Relaxed structures: AgInTe2

In AgInTe2, one Ag atom in 8 was replaced by Sb or Pt. All runs used one cell of 32 atoms, in which the atoms and the lattice relaxed.

Sb substituting for Ag in AgInTe2 (I-42d), 1 in 8, relaxed in r2SCAN:
{"group": "I-4", "cell": {"a": 9.365, "c": 25.737}, "sites": [["Ag", "2a", 0, 0, 0], ["Ag", "2b", 0, 0, 0.5], ["Ag", "2c", 0, 0.5, 0.25], ["Ag", "8g", 0.2426, 0.7509, 0.1232], ["In", "4e", 0, 0, 0.246], ["In", "4f", 0, 0.5, 0.5005], ["In", "8g", 0.244, 0.2518, 0.1218], ["Sb", "2d", 0, 0.5, 0.75], ["Te", "8g", 0.0008, 0.7451, 0.1869], ["Te", "8g", 0.0024, 0.2479, 0.9379], ["Te", "8g", 0.0029, 0.7659, 0.6833], ["Te", "8g", 0.0043, 0.2487, 0.4387]]}

Sb substituting for Ag in AgInTe2 (I-42d), 1 in 8, relaxed in PBEsol:
{"group": "I-4", "cell": {"a": 9.196, "c": 25.834}, "sites": [["Ag", "2a", 0, 0, 0], ["Ag", "2b", 0, 0, 0.5], ["Ag", "2c", 0, 0.5, 0.25], ["Ag", "8g", 0.2412, 0.7509, 0.1232], ["In", "4e", 0, 0, 0.2458], ["In", "4f", 0, 0.5, 0.5007], ["In", "8g", 0.2432, 0.2521, 0.1213], ["Sb", "2d", 0, 0.5, 0.75], ["Te", "8g", 0.0031, 0.7412, 0.187], ["Te", "8g", 0.0055, 0.2443, 0.938], ["Te", "8g", 0.006, 0.7647, 0.682], ["Te", "8g", 0.0078, 0.2458, 0.4389]]}

Sb substituting for Ag in AgInTe2 (I-42d), 1 in 8, relaxed in HSE06:
{"group": "I-4", "cell": {"a": 9.414, "c": 25.553}, "sites": [["Ag", "2a", 0, 0, 0], ["Ag", "2b", 0, 0, 0.5], ["Ag", "2c", 0, 0.5, 0.25], ["Ag", "8g", 0.2454, 0.7508, 0.1234], ["In", "4e", 0, 0, 0.2459], ["In", "4f", 0, 0.5, 0.5002], ["In", "8g", 0.2451, 0.2514, 0.1228], ["Sb", "2d", 0, 0.5, 0.75], ["Te", "8g", 0.0003, 0.2338, 0.6849], ["Te", "8g", 0.0004, 0.2495, 0.4379], ["Te", "8g", 0.0009, 0.2533, 0.1867], ["Te", "8g", 0.0009, 0.7504, 0.9374]]}

Pt substituting for Ag in AgInTe2 (I-42d), 1 in 8, relaxed in r2SCAN:
{"group": "I-4", "cell": {"a": 9.124, "c": 25.909}, "sites": [["Ag", "2a", 0, 0, 0], ["Ag", "2b", 0, 0, 0.5], ["Ag", "2c", 0, 0.5, 0.25], ["Ag", "8g", 0.2492, 0.7494, 0.626], ["In", "4e", 0, 0, 0.251], ["In", "4f", 0, 0.5, 0.0015], ["In", "8g", 0.2449, 0.2535, 0.6257], ["Pt", "2d", 0, 0.5, 0.75], ["Te", "8g", 0.0006, 0.2511, 0.1875], ["Te", "8g", 0.0016, 0.246, 0.4363], ["Te", "8g", 0.0036, 0.2491, 0.938], ["Te", "8g", 0.0057, 0.7334, 0.6906]]}

Pt substituting for Ag in AgInTe2 (I-42d), 1 in 8, relaxed in PBEsol:
{"group": "I-4", "cell": {"a": 9.017, "c": 25.757}, "sites": [["Ag", "2a", 0, 0, 0], ["Ag", "2b", 0, 0, 0.5], ["Ag", "2c", 0, 0.5, 0.25], ["Ag", "8g", 0.2492, 0.2498, 0.8743], ["In", "4e", 0, 0, 0.2511], ["In", "4f", 0, 0.5, 0.0012], ["In", "8g", 0.245, 0.2524, 0.6256], ["Pt", "2d", 0, 0.5, 0.75], ["Te", "8g", 0.0021, 0.7461, 0.1876], ["Te", "8g", 0.0048, 0.2436, 0.4365], ["Te", "8g", 0.0057, 0.2461, 0.9378], ["Te", "8g", 0.009, 0.7322, 0.6901]]}

Pt substituting for Ag in AgInTe2 (I-42d), 1 in 8, relaxed in HSE06:
{"group": "I-4", "cell": {"a": 9.128, "c": 25.923}, "sites": [["Ag", "2a", 0, 0, 0], ["Ag", "2b", 0, 0, 0.5], ["Ag", "2c", 0, 0.5, 0.25], ["Ag", "8g", 0.2486, 0.7497, 0.6261], ["In", "4e", 0, 0, 0.2509], ["In", "4f", 0, 0.5, 0.0017], ["In", "8g", 0.2452, 0.2542, 0.6257], ["Pt", "2d", 0, 0.5, 0.75], ["Te", "8g", 0.0002, 0.7529, 0.4362], ["Te", "8g", 0.0015, 0.2499, 0.1875], ["Te", "8g", 0.0027, 0.2505, 0.9381], ["Te", "8g", 0.0039, 0.7339, 0.6908]]}
